Crystal record: SnSiO4 (Pmma)

This crystal was modelled from GeSiO4 (Pmma; itself made from SiO2 by substitution) by replacing Ge by Sn.

Structure relaxed by PBE in the program VASP. Also run on that structure: the hybrid HSE06 (VASP) and LAK (VASP). Relaxed separately: the machine-learned potential SevenNet-l3i5.

Computing times, on virtual CPUs of a shared server
Method | k-points | One run
PBE (VASP) | 5×5×4 | 4.5 min on 1 CPU
LAK (VASP) | 5×5×4 | 17 min on 2 CPUs
HSE06 (VASP) | 3×3×2 | 4.3 min on 8 CPUs
SevenNet-l3i5 | n/a | under 1 s on 1 CPU
One run is the wall time to compute the 12-atom cell from scratch, at fixed geometry with those k-points, plus any analysis of its bands, orbitals and charges, which differs between methods.

A machine-learned potential finds that this structure, once disturbed, distorts and gains at least 106 meV per atom.

The crystal is orthorhombic, Pmma (No. 51), with a = 5.577 Å, b = 5.751 Å, c = 8.465 Å. Its sites are O 2c (0, 0, 1/2), 4k (1/4, 0.233, 0.710), 2b (0, 1/2, 0); Si 2e (1/4, 0, 0.602); Sn 2f (3/4, 1/2, 0.154). Si has 4 O at 1.62 to 1.64 Å; Sn has 4 O at 1.91 to 1.92 Å.

At 0 K, SevenNet-l3i5 finds it unstable, with imaginary vibration at the zone centre (down to 172i cm⁻¹).

Property | Method and value
Band gap (eV) | PBE gives 2.14, HSE06 gives 3.98, LAK gives 2.88
Formation energy (eV/atom) | PBE gives −1.955, SevenNet-l3i5 gives −1.950
Volume per atom (Å³) | PBE gives 22.62, SevenNet-l3i5 gives 22.61
Harmonic-mean electron mass (m_e) | PBE gives 0.499, LAK gives 0.526

In PBE the gap is direct; the valence edge is mainly O p; the conduction edge is mainly Sn s and O s.